Relaxed structures: CoNiCuAl2

Films of CoNiCuAl2 with (11-20) faces were cut to different thicknesses. Each has the bulk's composition, and bare surfaces. Indices refer to the conventional cell of the ordered crystal (P3m1). The in-plane lattice was held at the bulk's, and all atoms relaxed.

CoNiCuAl2 (P3m1), relaxed in vdW-DF2 (SIESTA):
{"group": "P3m1", "cell": {"a": 4.066, "c": 5.033}, "sites": [["Al", "1a", 0, 0, 0.1809], ["Al", "1c", "2/3", "1/3", 0.5693], ["Co", "1b", "1/3", "2/3", 0.344], ["Cu", "1b", "1/3", "2/3", 0.8374], ["Ni", "1c", "2/3", "1/3", 0.0683]]}

The (11-20) surface of CoNiCuAl2 (P3m1), 3.9 Å film, relaxed in r2SCAN (VASP):
10
Lattice="4.8487 0 0 0 6.8014 0 0 0 14.9616" pbc="T T F"
Al 4.164 3.289 6.391
Ni 4.421 5.703 6.452
Al 1.992 5.822 6.639
Cu 0.754 1.098 6.675
Co 3.215 1.091 6.801
Co 3.215 4.492 8.161
Al 1.992 2.422 8.322
Cu 0.754 4.499 8.286
Ni 4.421 2.302 8.509
Al 4.164 6.69 8.57

The (11-20) surface of CoNiCuAl2 (P3m1), 3.9 Å film, relaxed in PBEsol (VASP):
10
Lattice="4.8401 0 0 0 6.7945 0 0 0 14.9616" pbc="T T F"
Al 4.165 3.284 6.378
Ni 4.409 5.707 6.456
Al 1.983 5.813 6.63
Cu 0.752 1.1 6.678
Co 3.21 1.082 6.808
Co 3.21 4.479 8.154
Al 1.983 2.416 8.332
Cu 0.752 4.498 8.284
Ni 4.409 2.31 8.506
Al 4.165 6.681 8.583

The (11-20) surface of CoNiCuAl2 (P3m1), 3.9 Å film, relaxed in vdW-DF2 (SIESTA):
10
Lattice="5.0329 0 0 0 7.0421 0 0 0 14.9616" pbc="T T F"
Al 4.281 3.381 6.303
Ni 4.608 5.883 6.413
Al 2.079 6.046 6.549
Cu 0.798 1.161 6.601
Co 3.333 1.134 6.827
Co 3.333 4.655 8.134
Al 2.079 2.525 8.413
Cu 0.798 4.682 8.361
Ni 4.608 2.362 8.549
Al 4.281 6.903 8.659

The (11-20) surface of CoNiCuAl2 (P3m1), 5.9 Å film, relaxed in r2SCAN (VASP):
15
Lattice="4.8487 0 0 0 6.8014 0 0 0 16.9232" pbc="T T F"
Al 4.116 3.386 6.48
Ni 4.419 5.725 6.466
Cu 0.788 1.096 6.6
Co 3.217 1.114 6.554
Al 1.994 5.739 6.735
Ni 4.541 2.234 8.462
Al 2.124 2.267 8.462
Cu 0.728 4.492 8.462
Co 3.18 4.515 8.462
Al 3.997 6.784 8.462
Al 1.994 5.739 10.188
Cu 0.788 1.096 10.323
Co 3.217 1.114 10.369
Al 4.116 3.386 10.443
Ni 4.419 5.725 10.457

The (11-20) surface of CoNiCuAl2 (P3m1), 5.9 Å film, relaxed in PBEsol (VASP):
15
Lattice="4.8401 0 0 0 6.7945 0 0 0 16.9232" pbc="T T F"
Al 4.127 3.382 6.465
Ni 4.407 5.724 6.455
Cu 0.784 1.099 6.604
Co 3.212 1.112 6.571
Al 1.987 5.738 6.74
Ni 4.509 2.237 8.462
Al 2.096 2.262 8.462
Cu 0.721 4.488 8.462
Co 3.172 4.498 8.462
Al 4.03 6.763 8.462
Al 1.987 5.738 10.183
Cu 0.784 1.099 10.319
Co 3.212 1.112 10.353
Al 4.127 3.382 10.458
Ni 4.407 5.724 10.468

The (11-20) surface of CoNiCuAl2 (P3m1), 5.9 Å film, relaxed in vdW-DF2 (SIESTA):
15
Lattice="5.0329 0 0 0 7.0421 0 0 0 16.9232" pbc="T T F"
Al 4.216 3.49 6.375
Ni 4.603 5.895 6.402
Cu 0.825 1.143 6.501
Co 3.337 1.155 6.505
Al 2.092 5.957 6.618
Al 2.216 2.339 8.462
Ni 4.737 2.329 8.462
Cu 0.78 4.674 8.462
Co 3.288 4.684 8.462
Al 4.128 7.029 8.462
Al 2.092 5.957 10.306
Cu 0.825 1.143 10.422
Co 3.337 1.155 10.418
Al 4.216 3.49 10.549
Ni 4.603 5.895 10.521

The (11-20) surface of CoNiCuAl2 (P3m1), 7.8 Å film, relaxed in r2SCAN (VASP):
20
Lattice="4.8487 0 0 0 6.8014 0 0 0 18.8848" pbc="T T F"
Al 4.19 3.408 6.436
Ni 4.414 5.771 6.453
Cu 0.788 1.126 6.608
Co 3.205 1.141 6.613
Al 1.984 5.771 6.726
Ni 4.501 2.225 8.435
Cu 0.75 4.479 8.44
Co 3.19 4.489 8.359
Al 3.991 6.765 8.516
Al 2.08 2.234 8.575
Al 2.08 5.635 10.31
Cu 0.75 1.078 10.444
Al 3.991 3.364 10.368
Ni 4.501 5.626 10.449
Co 3.19 1.088 10.525
Al 1.984 2.37 12.159
Cu 0.788 4.527 12.277
Co 3.205 4.542 12.272
Al 4.19 0.007 12.449
Ni 4.414 2.371 12.431

The (11-20) surface of CoNiCuAl2 (P3m1), 7.8 Å film, relaxed in PBEsol (VASP):
20
Lattice="4.8401 0 0 0 6.7945 0 0 0 18.8848" pbc="T T F"
Al 4.179 3.407 6.425
Ni 4.4 5.769 6.452
Cu 0.79 1.128 6.612
Co 3.204 1.135 6.624
Al 1.975 5.766 6.737
Ni 4.478 2.226 8.424
Cu 0.744 4.473 8.444
Co 3.184 4.481 8.369
Al 4.024 6.75 8.518
Al 2.061 2.235 8.579
Al 2.061 5.632 10.306
Cu 0.744 1.076 10.44
Al 4.024 3.352 10.367
Co 3.184 1.084 10.516
Ni 4.478 5.623 10.461
Al 1.975 2.369 12.148
Cu 0.79 4.525 12.273
Co 3.204 4.532 12.261
Ni 4.4 2.372 12.433
Al 4.179 0.01 12.46

The (11-20) surface of CoNiCuAl2 (P3m1), 7.8 Å film, relaxed in vdW-DF2 (SIESTA):
20
Lattice="5.0329 0 0 0 7.0421 0 0 0 18.8848" pbc="T T F"
Al 4.255 3.508 6.283
Ni 4.594 5.934 6.363
Cu 0.83 1.169 6.47
Co 3.332 1.169 6.537
Al 2.075 5.987 6.591
Co 3.305 4.668 8.324
Ni 4.693 2.313 8.379
Cu 0.803 4.652 8.419
Al 2.175 2.323 8.52
Al 4.135 7.008 8.499
Al 4.135 3.487 10.386
Al 2.175 5.844 10.365
Cu 0.803 1.131 10.466
Ni 4.693 5.834 10.506
Co 3.305 1.146 10.56
Al 2.075 2.466 12.293
Co 3.332 4.69 12.348
Cu 0.83 4.69 12.415
Ni 4.594 2.413 12.522
Al 4.255 7.029 12.602
